Relaxed structures: La3GaO

In La3GaO, every Ga atom was replaced by Al or In. Each began in the structure of La3GaO, and the atoms and the lattice relaxed within its symmetry.

La3GaO (P4/mmm), relaxed in SCAN+rVV10 (VASP):
{"group": "P4/mmm", "cell": {"a": 3.819, "c": 8.16}, "sites": [["Ga", "1b", 0, 0, 0.5], ["La", "1a", 0, 0, 0], ["La", "2h", 0.5, 0.5, 0.2946], ["O", "1c", 0.5, 0.5, 0]]}

La3GaO (P4/mmm), relaxed in LAK (VASP):
{"group": "P4/mmm", "cell": {"a": 3.877, "c": 8.7}, "sites": [["Ga", "1b", 0, 0, 0.5], ["La", "1a", 0, 0, 0], ["La", "2h", 0.5, 0.5, 0.2845], ["O", "1c", 0.5, 0.5, 0]]}

La3GaO (P4/mmm), relaxed in HSE06 (our DFT code):
{"group": "P4/mmm", "cell": {"a": 3.78, "c": 8.619}, "sites": [["Ga", "1b", 0, 0, 0.5], ["La", "1a", 0, 0, 0], ["La", "2h", 0.5, 0.5, 0.2829], ["O", "1c", 0.5, 0.5, 0]]}

La3GaO (P4/mmm), relaxed in vdW-DF-cx (SIESTA):
{"group": "P4/mmm", "cell": {"a": 3.73, "c": 8.585}, "sites": [["Ga", "1b", 0, 0, 0.5], ["La", "1a", 0, 0, 0], ["La", "2h", 0.5, 0.5, 0.284], ["O", "1c", 0.5, 0.5, 0]]}

La3AlO (P4/mmm), relaxed in PBEsol (our DFT code):
{"group": "P4/mmm", "cell": {"a": 3.656, "c": 8.909}, "sites": [["Al", "1b", 0, 0, 0.5], ["La", "1a", 0, 0, 0], ["La", "2h", 0.5, 0.5, 0.2748], ["O", "1c", 0.5, 0.5, 0]]}

La3AlO (P4/mmm), relaxed in LDA (GPAW):
{"group": "P4/mmm", "cell": {"a": 3.587, "c": 9.035}, "sites": [["Al", "1b", 0, 0, 0.5], ["La", "1a", 0, 0, 0], ["La", "2h", 0.5, 0.5, 0.2727], ["O", "1c", 0.5, 0.5, 0]]}

La3AlO (P4/mmm), relaxed in SCAN+rVV10 (VASP):
{"group": "P4/mmm", "cell": {"a": 3.736, "c": 8.807}, "sites": [["Al", "1b", 0, 0, 0.5], ["La", "1a", 0, 0, 0], ["La", "2h", 0.5, 0.5, 0.2777], ["O", "1c", 0.5, 0.5, 0]]}

La3AlO (P4/mmm), relaxed in LAK (VASP):
{"group": "P4/mmm", "cell": {"a": 3.846, "c": 8.896}, "sites": [["Al", "1b", 0, 0, 0.5], ["La", "1a", 0, 0, 0], ["La", "2h", 0.5, 0.5, 0.2815], ["O", "1c", 0.5, 0.5, 0]]}

La3AlO (P4/mmm), relaxed in HSE06 (our DFT code):
{"group": "P4/mmm", "cell": {"a": 3.738, "c": 8.93}, "sites": [["Al", "1b", 0, 0, 0.5], ["La", "1a", 0, 0, 0], ["La", "2h", 0.5, 0.5, 0.2765], ["O", "1c", 0.5, 0.5, 0]]}

La3AlO (P4/mmm), relaxed in vdW-DF-cx (SIESTA):
{"group": "P4/mmm", "cell": {"a": 3.647, "c": 9.148}, "sites": [["Al", "1b", 0, 0, 0.5], ["La", "1a", 0, 0, 0], ["La", "2h", 0.5, 0.5, 0.2738], ["O", "1c", 0.5, 0.5, 0]]}

La3InO (P4/mmm), relaxed in PBEsol (our DFT code):
{"group": "P4/mmm", "cell": {"a": 3.614, "c": 9.517}, "sites": [["In", "1b", 0, 0, 0.5], ["La", "1a", 0, 0, 0], ["La", "2h", 0.5, 0.5, 0.2601], ["O", "1c", 0.5, 0.5, 0]]}

La3InO (P4/mmm), relaxed in SCAN+rVV10 (VASP):
{"group": "P4/mmm", "cell": {"a": 3.666, "c": 9.533}, "sites": [["In", "1b", 0, 0, 0.5], ["La", "1a", 0, 0, 0], ["La", "2h", 0.5, 0.5, 0.2615], ["O", "1c", 0.5, 0.5, 0]]}

La3InO (P4/mmm), relaxed in LAK (VASP) (doubtful: it relaxed to a cell whose proportions differ from the given one's by over 8%):
{"group": "P4/mmm", "cell": {"a": 3.881, "c": 9.351}, "sites": [["In", "1b", 0, 0, 0.5], ["La", "1a", 0, 0, 0], ["La", "2h", 0.5, 0.5, 0.2642], ["O", "1c", 0.5, 0.5, 0]]}

La3InO (P4/mmm), relaxed in HSE06 (our DFT code):
{"group": "P4/mmm", "cell": {"a": 3.756, "c": 9.272}, "sites": [["In", "1b", 0, 0, 0.5], ["La", "1a", 0, 0, 0], ["La", "2h", 0.5, 0.5, 0.2653], ["O", "1c", 0.5, 0.5, 0]]}

La3InO (P4/mmm), relaxed in vdW-DF-cx (SIESTA):
{"group": "P4/mmm", "cell": {"a": 3.635, "c": 9.602}, "sites": [["In", "1b", 0, 0, 0.5], ["La", "1a", 0, 0, 0], ["La", "2h", 0.5, 0.5, 0.2608], ["O", "1c", 0.5, 0.5, 0]]}
